Relaxed structures: Sc3RhCu2Al3

In Sc3RhCu2Al3, every Rh atom was replaced by Co, Ni, Ir or Pt. Each began in the structure of Sc3RhCu2Al3, and the atoms and the lattice relaxed within its symmetry.

Sc3RhCu2Al3 (P-62m), relaxed in r2SCAN (VASP):
{"group": "P-62m", "cell": {"a": 6.886, "c": 3.694}, "sites": [["Al", "3g", 0, 0.2513, 0.5], ["Cu", "2d", "1/3", "2/3", 0.5], ["Rh", "1a", 0, 0, 0], ["Sc", "3f", 0, 0.5869, 0]]}

Sc3RhCu2Al3 (P-62m), relaxed in PBEsol (GPAW):
{"group": "P-62m", "cell": {"a": 6.861, "c": 3.658}, "sites": [["Al", "3g", 0, 0.2544, 0.5], ["Cu", "2d", "1/3", "2/3", 0.5], ["Rh", "1a", 0, 0, 0], ["Sc", "3f", 0, 0.5886, 0]]}

Sc3RhCu2Al3 (P-62m), relaxed in AM05 (VASP):
{"group": "P-62m", "cell": {"a": 6.861, "c": 3.659}, "sites": [["Al", "3g", 0, 0.2531, 0.5], ["Cu", "2d", "1/3", "2/3", 0.5], ["Rh", "1a", 0, 0, 0], ["Sc", "3f", 0, 0.5882, 0]]}

Sc3RhCu2Al3 (P-62m), relaxed in MS-B86bl (VASP):
{"group": "P-62m", "cell": {"a": 6.918, "c": 3.71}, "sites": [["Al", "3g", 0, 0.2512, 0.5], ["Cu", "2d", "1/3", "2/3", 0.5], ["Rh", "1a", 0, 0, 0], ["Sc", "3f", 0, 0.5875, 0]]}

Sc3CoCu2Al3 (P-62m), relaxed in PBEsol (GPAW):
{"group": "P-62m", "cell": {"a": 6.803, "c": 3.583}, "sites": [["Al", "3g", 0, 0.2453, 0.5], ["Co", "1a", 0, 0, 0], ["Cu", "2d", "1/3", "2/3", 0.5], ["Sc", "3f", 0, 0.5922, 0]]}

Sc3CoCu2Al3 (P-62m), relaxed in AM05 (VASP):
{"group": "P-62m", "cell": {"a": 6.808, "c": 3.581}, "sites": [["Al", "3g", 0, 0.2446, 0.5], ["Co", "1a", 0, 0, 0], ["Cu", "2d", "1/3", "2/3", 0.5], ["Sc", "3f", 0, 0.5919, 0]]}

Sc3CoCu2Al3 (P-62m), relaxed in MS-B86bl (VASP):
{"group": "P-62m", "cell": {"a": 6.854, "c": 3.647}, "sites": [["Al", "3g", 0, 0.2429, 0.5], ["Co", "1a", 0, 0, 0], ["Cu", "2d", "1/3", "2/3", 0.5], ["Sc", "3f", 0, 0.5913, 0]]}

Sc3NiCu2Al3 (P-62m), relaxed in PBEsol (GPAW):
{"group": "P-62m", "cell": {"a": 6.949, "c": 3.435}, "sites": [["Al", "3g", 0, 0.2498, 0.5], ["Cu", "2d", "1/3", "2/3", 0.5], ["Ni", "1a", 0, 0, 0], ["Sc", "3f", 0, 0.5932, 0]]}

Sc3NiCu2Al3 (P-62m), relaxed in AM05 (VASP):
{"group": "P-62m", "cell": {"a": 6.957, "c": 3.433}, "sites": [["Al", "3g", 0, 0.2494, 0.5], ["Cu", "2d", "1/3", "2/3", 0.5], ["Ni", "1a", 0, 0, 0], ["Sc", "3f", 0, 0.5931, 0]]}

Sc3NiCu2Al3 (P-62m), relaxed in MS-B86bl (VASP):
{"group": "P-62m", "cell": {"a": 7.023, "c": 3.48}, "sites": [["Al", "3g", 0, 0.2476, 0.5], ["Cu", "2d", "1/3", "2/3", 0.5], ["Ni", "1a", 0, 0, 0], ["Sc", "3f", 0, 0.5924, 0]]}

Sc3IrCu2Al3 (P-62m), relaxed in PBEsol (GPAW):
{"group": "P-62m", "cell": {"a": 6.59, "c": 4.006}, "sites": [["Al", "3g", 0, 0.2453, 0.5], ["Cu", "2d", "1/3", "2/3", 0.5], ["Ir", "1a", 0, 0, 0], ["Sc", "3f", 0, 0.5857, 0]]}

Sc3IrCu2Al3 (P-62m), relaxed in AM05 (VASP):
{"group": "P-62m", "cell": {"a": 6.584, "c": 4.015}, "sites": [["Al", "3g", 0, 0.2443, 0.5], ["Cu", "2d", "1/3", "2/3", 0.5], ["Ir", "1a", 0, 0, 0], ["Sc", "3f", 0, 0.5855, 0]]}

Sc3PtCu2Al3 (P-62m), relaxed in PBEsol (GPAW):
{"group": "P-62m", "cell": {"a": 6.998, "c": 3.55}, "sites": [["Al", "3g", 0, 0.2625, 0.5], ["Cu", "2d", "1/3", "2/3", 0.5], ["Pt", "1a", 0, 0, 0], ["Sc", "3f", 0, 0.5923, 0]]}

Sc3PtCu2Al3 (P-62m), relaxed in AM05 (VASP):
{"group": "P-62m", "cell": {"a": 7.003, "c": 3.545}, "sites": [["Al", "3g", 0, 0.2616, 0.5], ["Cu", "2d", "1/3", "2/3", 0.5], ["Pt", "1a", 0, 0, 0], ["Sc", "3f", 0, 0.5924, 0]]}

Sc3PtCu2Al3 (P-62m), relaxed in MS-B86bl (VASP):
{"group": "P-62m", "cell": {"a": 7.04, "c": 3.616}, "sites": [["Al", "3g", 0, 0.258, 0.5], ["Cu", "2d", "1/3", "2/3", 0.5], ["Pt", "1a", 0, 0, 0], ["Sc", "3f", 0, 0.5905, 0]]}
